Computed properties of YBiTe (P4/nmm)

This crystal was derived from LaBiTe (P4/nmm) by replacing La by Y.

Structure relaxed by PBEsol in the program VASP. Relaxed separately: the machine-learned potential PET-OMat-S, r2SCAN (VASP) and the hybrid r2SCANh (VASP).

Computing times, on virtual CPUs of a shared Intel Xeon server
Method | k-points | One run
PBEsol (VASP) | 8×8×4 | 90 s on 2 CPUs
r2SCAN (VASP) | 8×8×4 | 1.8 min on 6 CPUs
r2SCANh (VASP) | 4×4×2 | 3.9 min on 16 CPUs
HSE06 (VASP) | 8×8×4 | 15 min on 16 CPUs
PET-OMat-S | n/a | under 1 s on 1 CPU
One run is the wall time to compute the 6-atom cell from scratch, at fixed geometry with those k-points, plus any analysis of its bands, orbitals and charges, which differs between methods. HSE06 (VASP) takes its exact exchange from every second k-point along each axis. Semilocal runs correct the energies, forces and stresses of r2SCANh (VASP) for a coarse k-mesh, and a single run's time leaves them out.

r2SCANh is a global hybrid on r2SCAN.

Property | Method and value
Formation energy (eV/atom) | PBEsol gives −1.063, PET-OMat-S gives −1.002, r2SCAN gives −1.193
Volume per atom (Å³) | PBEsol gives 28.76, PET-OMat-S gives 30.26, r2SCAN gives 29.97, r2SCANh gives 29.66
Bulk modulus (GPa) | PET-OMat-S gives 52

It has no band gap in PBEsol. It has none in HSE06 either.

At 0 K, PET-OMat-S finds a vibration that is very soft or unstable.

The crystal is tetragonal (P4/nmm). Its primitive cell in POSCAR format:
YBiTe
1.0
4.332 0 0
0 4.332 0
0 0 9.194
Te Y Bi
2 2 2
Direct
0.5 0 0.6244
0 0.5 0.3756
0.5 0 0.2837
0 0.5 0.7163
0 0 0
0.5 0.5 0